Relaxed structures: ZrPtSe4

In a sheet of ZrPtSe4, a fraction x of the Zr atoms was replaced by Hf. Every composition used one cell of 12 atoms with 2 of these sites, and the atoms and the in-plane lattice relaxed.

A sheet of HfZrPt2Se8, relaxed in PBE (GPAW):
12
Lattice="6.4895 0 0 0 7.2245 0 0 0 16.3384" pbc="T T F"
Se 0.51 0.929 6.513
Se 3.725 6.289 6.504
Se 3.755 2.834 6.775
Se 0.507 4.403 6.771
Zr 4.867 0.734 8.169
Pt 1.622 2.614 8.169
Pt 4.867 4.632 8.169
Hf 1.622 6.46 8.169
Se 5.98 2.834 9.564
Se 2.738 4.403 9.568
Se 2.735 0.929 9.825
Se 6.009 6.289 9.835
